Relaxed structures: Sr2CaF6

Biaxial strain was applied to Sr2CaF6 in the (001) plane. Positive strain is tensile. Indices refer to the conventional cell of the ordered crystal (Immm). On the cubic axes of the simpler crystal in which Ca and Sr aren't told apart, (001) is of the type {110}. The atoms and the rest of the lattice relaxed, so that the only stress is the imposed one.

Sr2CaF6 (Immm), +1.2% biaxial strain in the (001) plane, relaxed in PBEsol:
{"group": "Immm", "cell": {"a": 4.046, "b": 5.725, "c": 11.83}, "sites": [["Ca", "2a", 0, 0, 0], ["F", "4h", 0, 0.2647, 0.5], ["F", "8l", 0, 0.245, 0.1611], ["Sr", "4i", 0, 0, 0.3349]]}

Sr2CaF6 (Immm), +2.4% biaxial strain in the (001) plane, relaxed in PBEsol:
{"group": "Immm", "cell": {"a": 4.094, "b": 5.793, "c": 11.714}, "sites": [["Ca", "2a", 0, 0, 0], ["F", "4h", 0, 0.2658, 0.5], ["F", "8l", 0, 0.2463, 0.161], ["Sr", "4i", 0, 0, 0.3349]]}

Sr2CaF6 (Immm), +3.6% biaxial strain in the (001) plane, relaxed in PBEsol:
{"group": "Immm", "cell": {"a": 4.142, "b": 5.861, "c": 11.605}, "sites": [["Ca", "2a", 0, 0, 0], ["F", "4h", 0, 0.2666, 0.5], ["F", "8l", 0, 0.2474, 0.1609], ["Sr", "4i", 0, 0, 0.3348]]}

Sr2CaF6 (Immm), +3.6% biaxial strain in the (001) plane, other dimensions held, relaxed in PBEsol:
{"group": "Immm", "cell": {"a": 4.142, "b": 5.861, "c": 11.95}, "sites": [["Ca", "2a", 0, 0, 0], ["F", "4h", 0, 0.2636, 0.5], ["F", "8l", 0, 0.2452, 0.1611], ["Sr", "4i", 0, 0, 0.335]]}
